Relaxed structures: Ca2SiO4

The crystal structure of Ca2SiO4 was changed from Pnma to P21/m or C2/c. The composition was held, and the atoms and the lattice relaxed within each structure's symmetry.

Ca2SiO4 (Pnma), relaxed in r2SCAN+D3(BJ)-ATM (our DFT code):
{"group": "Pnma", "cell": {"a": 11.156, "b": 6.728, "c": 5.066}, "sites": [["Ca", "4a", 0, 0, 0], ["Ca", "4c", 0.2193, 0.75, 0.5103], ["O", "4c", 0.0393, 0.75, 0.297], ["O", "4c", 0.0927, 0.25, 0.2522], ["O", "8d", 0.1627, 0.0551, 0.7032], ["Si", "4c", 0.0966, 0.25, 0.5727]]}

Ca2SiO4 (Pnma), relaxed in LDA (SIESTA):
{"group": "Pnma", "cell": {"a": 11.021, "b": 6.645, "c": 5.004}, "sites": [["Ca", "4a", 0, 0, 0], ["Ca", "4c", 0.2192, 0.75, 0.5109], ["O", "4c", 0.0407, 0.75, 0.2957], ["O", "4c", 0.0932, 0.25, 0.2461], ["O", "8d", 0.1639, 0.0529, 0.7058], ["Si", "4c", 0.0969, 0.25, 0.5708]]}

Ca2SiO4 (P21/m), relaxed in r2SCAN (our DFT code):
{"group": "P2_1/m", "cell": {"a": 5.307, "b": 6.992, "c": 5.474, "beta": 115.65}, "sites": [["Ca", "2a", 0, 0, 0], ["Ca", "2e", 0.2889, 0.75, 0.6485], ["O", "2e", 0.2372, 0.25, 0.3178], ["O", "2e", 0.3045, 0.75, 0.2258], ["O", "4f", 0.2405, 0.0618, 0.7461], ["Si", "2e", 0.3527, 0.25, 0.6521]]}

Ca2SiO4 (P21/m), relaxed in PBEsol (our DFT code):
{"group": "P2_1/m", "cell": {"a": 5.291, "b": 6.957, "c": 5.476, "beta": 115.65}, "sites": [["Ca", "2a", 0, 0, 0], ["Ca", "2e", 0.2879, 0.75, 0.6445], ["O", "2e", 0.2382, 0.25, 0.3166], ["O", "2e", 0.302, 0.75, 0.2256], ["O", "4f", 0.2389, 0.0601, 0.7463], ["Si", "2e", 0.3526, 0.25, 0.6522]]}

Ca2SiO4 (P21/m), relaxed in r2SCAN+D3(BJ)-ATM (our DFT code):
{"group": "P2_1/m", "cell": {"a": 5.304, "b": 6.984, "c": 5.434, "beta": 115.75}, "sites": [["Ca", "2a", 0, 0, 0], ["Ca", "2e", 0.2949, 0.75, 0.6553], ["O", "2e", 0.2359, 0.25, 0.3153], ["O", "2e", 0.3046, 0.75, 0.2266], ["O", "4f", 0.242, 0.0617, 0.7475], ["Si", "2e", 0.3524, 0.25, 0.6516]]}

Ca2SiO4 (C2/c), relaxed in r2SCAN (our DFT code):
{"group": "C2/c", "cell": {"a": 5.763, "b": 10.987, "c": 6.563, "beta": 114.68}, "sites": [["Ca", "4e", 0, 0.0963, 0.75], ["Ca", "4e", 0, 0.197, 0.25], ["O", "8f", 0.0436, 0.2844, 0.5727], ["O", "8f", 0.2358, 0.0445, 0.1382], ["Si", "4e", 0, 0.378, 0.75]]}

Ca2SiO4 (C2/c), relaxed in LDA (SIESTA):
{"group": "C2/c", "cell": {"a": 5.701, "b": 10.758, "c": 6.457, "beta": 115.38}, "sites": [["Ca", "4e", 0, 0.1002, 0.75], ["Ca", "4e", 0, 0.1935, 0.25], ["O", "8f", 0.0394, 0.2864, 0.5673], ["O", "8f", 0.2307, 0.0394, 0.1358], ["Si", "4e", 0, 0.3822, 0.75]]}
